Relaxed structures: Hf2Sn3Se10

In Hf2Sn3Se10, every Se atom was replaced by S or Te. Each began in the structure of Hf2Sn3Se10, and the atoms and the lattice relaxed within its symmetry.

Hf2Sn3S10 (C2/m), relaxed in rev-vdW-DF2 (VASP):
{"group": "C2/m", "cell": {"a": 13.279, "b": 3.65, "c": 14.159, "beta": 93.09}, "sites": [["Hf", "4i", 0.0988, 0.5, 0.799], ["S", "4i", 0.0326, 0, 0.1849], ["S", "4i", 0.0645, 0.5, 0.618], ["S", "4i", 0.134, 0.5, 0.9814], ["S", "4i", 0.166, 0, 0.4164], ["S", "4i", 0.2315, 0, 0.7847], ["Sn", "2a", 0, 0, 0], ["Sn", "4i", 0.1993, 0, 0.6008]]}

Hf2Sn3Te10 (C2/m), relaxed in rev-vdW-DF2 (VASP):
{"group": "C2/m", "cell": {"a": 14.79, "b": 3.977, "c": 16.133, "beta": 98.15}, "sites": [["Hf", "4i", 0.0962, 0.5, 0.8018], ["Sn", "2a", 0, 0, 0], ["Sn", "4i", 0.1985, 0, 0.5974], ["Te", "4i", 0.043, 0, 0.1925], ["Te", "4i", 0.0504, 0.5, 0.6199], ["Te", "4i", 0.1497, 0.5, 0.9808], ["Te", "4i", 0.1518, 0, 0.4089], ["Te", "4i", 0.235, 0, 0.7907]]}

Hf2Sn3S10 (C2/m), held on the lattice of Hf2Sn3Se10, relaxed in r2SCAN+D3(BJ) (VASP):
{"group": "C2/m", "cell": {"a": 14.023, "b": 3.786, "c": 14.753, "beta": 92.03}, "sites": [["Hf", "4i", 0.0989, 0.5, 0.7986], ["S", "4i", 0.0217, 0, 0.1789], ["S", "4i", 0.076, 0.5, 0.6224], ["S", "4i", 0.1229, 0.5, 0.9762], ["S", "4i", 0.176, 0, 0.4218], ["S", "4i", 0.2211, 0, 0.7778], ["Sn", "2a", 0, 0, 0], ["Sn", "4i", 0.2, 0, 0.6001]]}

Hf2Sn3S10 (C2/m), held on the lattice of Hf2Sn3Se10, relaxed in rev-vdW-DF2 (VASP):
{"group": "C2/m", "cell": {"a": 13.793, "b": 3.795, "c": 14.876, "beta": 93.78}, "sites": [["Hf", "4i", 0.0985, 0.5, 0.7985], ["S", "4i", 0.0241, 0, 0.1813], ["S", "4i", 0.0726, 0.5, 0.6219], ["S", "4i", 0.1264, 0.5, 0.9767], ["S", "4i", 0.1724, 0, 0.4198], ["S", "4i", 0.2231, 0, 0.7804], ["Sn", "2a", 0, 0, 0], ["Sn", "4i", 0.2002, 0, 0.6006]]}
